Relaxed structures: TlSnBr3

In TlSnBr3, one Tl atom in 6 was replaced by In, Cs or Hg. All runs used one cell of 30 atoms, in which the atoms and the lattice relaxed.

TlSnBr3 (R3c), relaxed in SG4 (VASP):
{"group": "R3c", "cell": {"a": 7.972, "c": 19.979}, "sites": [["Br", "18b", 0.023, 0.4166, 0.0451], ["Sn", "6a", 0, 0, 0.2906], ["Tl", "6a", 0, 0, 0.4981]]}

In substituting for Tl in TlSnBr3 (R3c), 1 in 6, relaxed in PBEsol (VASP):
30
Lattice="-7.9388 0 0 3.9694 -6.8752 0 0 0 19.8627" pbc="T T T"
Br -5.43 -4.041 0.893
Br -1.724 -2.682 0.893
Br -4.754 -0.152 0.893
Sn 0 -4.583 2.44
Tl -3.969 -2.292 3.292
Br 1.458 -6.329 4.21
Br -2.24 -4.973 4.21
Br 0.782 -2.448 4.21
Sn 0 0 5.744
Tl 0 -4.583 6.606
Br -4.744 -4.732 7.512
Br -1.469 -1.742 7.512
Br -5.696 -0.401 7.512
Sn -3.969 -2.292 9.06
Tl 0 0 9.906
Br -2.501 -4.039 10.825
Br -6.216 -2.69 10.825
Br -3.191 -0.147 10.825
Sn 0 -4.583 12.375
Tl -3.969 -2.292 13.216
Br -1.457 -6.334 14.145
Br 2.245 -4.97 14.145
Br -0.787 -2.446 14.145
Sn 0 0 15.683
Tl 0 -4.583 16.538
Br -3.183 -4.756 17.47
Br -6.496 -1.74 17.47
Br -2.229 -0.379 17.47
Sn -3.969 -2.292 19.012
In 0 0 19.8

Cs substituting for Tl in TlSnBr3 (R3c), 1 in 6, relaxed in PBEsol (VASP):
30
Lattice="-7.9731 0 0 3.9866 -6.9049 0 0 0 19.8536" pbc="T T T"
Cs 0 0 0.549
Br -5.694 -3.76 0.81
Br -1.87 -3.051 0.81
Br -4.396 -0.094 0.81
Sn 0 -4.603 2.442
Tl -3.987 -2.302 3.209
Br 1.579 -6.366 4.139
Br -2.316 -5.089 4.139
Br 0.737 -2.354 4.139
Sn 0 0 5.834
Tl 0 -4.603 6.517
Br -4.849 -4.772 7.574
Br -1.416 -1.813 7.574
Br -5.695 -0.32 7.574
Sn -3.987 -2.302 9.094
Tl 0 0 9.961
Br -2.557 -4.055 10.858
Br -6.22 -2.663 10.858
Br -3.183 -0.187 10.858
Sn 0 -4.603 12.362
Tl -3.987 -2.302 13.263
Br -1.457 -6.338 14.12
Br 2.231 -4.998 14.12
Br -0.774 -2.474 14.12
Sn 0 0 15.652
Tl 0 -4.603 16.526
Br -3.233 -4.747 17.376
Br -6.481 -1.732 17.376
Br -2.246 -0.426 17.376
Sn -3.987 -2.302 18.806

Cs substituting for Tl in TlSnBr3 (R3c), 1 in 6, relaxed in SG4 (VASP):
30
Lattice="-8.0115 0 0 4.0058 -6.9382 0 0 0 19.9385" pbc="T T T"
Cs 0 0 0.53
Br -5.72 -3.749 0.818
Br -1.905 -3.079 0.818
Br -4.393 -0.11 0.818
Sn 0 -4.625 2.471
Tl -4.006 -2.313 3.206
Br 1.58 -6.353 4.163
Br -2.286 -5.13 4.163
Br 0.706 -2.394 4.163
Sn 0 0 5.875
Tl 0 -4.625 6.543
Br -4.837 -4.81 7.6
Br -1.427 -1.784 7.6
Br -5.753 -0.344 7.6
Sn -4.006 -2.313 9.159
Tl 0 0 9.982
Br -2.572 -4.049 10.903
Br -6.226 -2.686 10.903
Br -3.219 -0.203 10.903
Sn 0 -4.625 12.436
Tl -4.006 -2.313 13.307
Br -1.468 -6.339 14.176
Br 2.218 -5.04 14.176
Br -0.75 -2.497 14.176
Sn 0 0 15.741
Tl 0 -4.625 16.574
Br -3.278 -4.773 17.442
Br -6.501 -1.713 17.442
Br -2.239 -0.452 17.442
Sn -4.006 -2.313 18.91

Hg substituting for Tl in TlSnBr3 (R3c), 1 in 6, spin-polarized, relaxed in PBEsol (VASP):
30
Lattice="-7.8957 0 0 3.9479 -6.8379 0 0 0 19.6439" pbc="T T T"
Br -5.692 -3.729 0.741
Br -1.82 -3.065 0.741
Br -4.332 -0.044 0.741
Hg 0 0 1.528
Sn 0 -4.559 2.328
Tl -3.948 -2.279 3.11
Br 1.391 -6.269 4.196
Br -2.177 -4.908 4.196
Br 0.786 -2.499 4.196
Sn 0 0 5.543
Tl 0 -4.559 6.622
Br -4.648 -4.688 7.368
Br -1.512 -1.681 7.368
Br -5.684 -0.468 7.368
Sn -3.948 -2.279 8.913
Tl 0 0 9.777
Br -2.444 -4.001 10.692
Br -6.191 -2.72 10.692
Br -3.208 -0.116 10.692
Sn 0 -4.559 12.223
Tl -3.948 -2.279 13.19
Br -1.573 -6.266 13.951
Br 2.265 -5.068 13.951
Br -0.692 -2.342 13.951
Sn 0 0 15.58
Tl 0 -4.559 16.406
Br -3.289 -4.486 17.049
Br -6.188 -1.746 17.049
Br -2.366 -0.606 17.049
Sn -3.948 -2.279 18.689
